Computed properties of Ti3TaNb (C2/m)

The starting structure is a calculated one from the Alexandria database (agm005760039).

We optimised the atoms and lattice with plane-wave r2SCAN in our DFT code, keeping the symmetry. We then ran the hybrid HSE06 (our DFT code) on the result. For comparison we relaxed it with PBEsol (our DFT code) and the machine-learned potential SevenNet-l3i5.

Computing times, on virtual CPUs of a shared AMD EPYC server
Method | k-points | One run
r2SCAN (our DFT code) | 10×5×10 | 2.1 min on 2 CPUs
r2SCAN (VASP) | 10×5×10 | not given
PBEsol (our DFT code) | 10×5×10 | 67 s on 2 CPUs
r2SCAN+D3(BJ)-ATM (our DFT code) | 10×5×10 | 2.8 min on 2 CPUs
HSE06 (our DFT code) | 10×5×10 | 3 min on 16 CPUs
HISS (our DFT code) | 10×5×10 | 1.9 min on 16 CPUs
SevenNet-l3i5 | n/a | under 1 s on 1 CPU
One run is the wall time to compute the 10-atom cell from scratch, at fixed geometry with those k-points, plus any analysis of its bands, orbitals and charges, which differs between methods.

HSE06 tends to make a metal's bands too wide and its moments too large, so a GGA is often nearer to measurement. The density of states is a broadened average over interpolated bands, and can be 20% or more from the value at the Fermi level itself.

The crystal is monoclinic (C2/m). Its primitive cell in POSCAR format:
Ti3TaNb
1.0
0 3.3459 0
-1.5354 0 6.2815
8.3795 -1.673 -0.0961
Ti Nb Ta
6 2 2
Direct
0.0058 0.2249 0.0115
0.9942 0.7751 0.9885
0.207 0.834 0.414
0.793 0.166 0.586
0.4092 0.4433 0.8184
0.5908 0.5567 0.1816
0.3937 0.9636 0.7874
0.6063 0.0364 0.2126
0.1943 0.3605 0.3885
0.8057 0.6395 0.6115

Property | r2SCAN | HSE06 | PBEsol | SevenNet-l3i5
Formation energy (eV/atom) | 0.059 | n/a | 0.046 | 0.023
Volume per atom (Å³) | 17.56 | n/a | 16.96 | 17.58
Bulk modulus (GPa) | n/a | n/a | 139 | 130
Density of states at E_F (states/eV per atom) | 1.28 | 0.88 | 1.54 | n/a
Shear modulus (GPa) | n/a | n/a | 34 | 11
Debye temperature from elasticity (K) | n/a | n/a | 266 | 154
Highest phonon at Γ (cm⁻¹) | n/a | n/a | 230 | 168

It has no band gap in r2SCAN, and the states at the Fermi level are mainly Ti d. It has none in HSE06 or HISS either.

At 0 K, PBEsol finds no imaginary vibration at the zone centre. In r2SCAN it is unstable against its elements.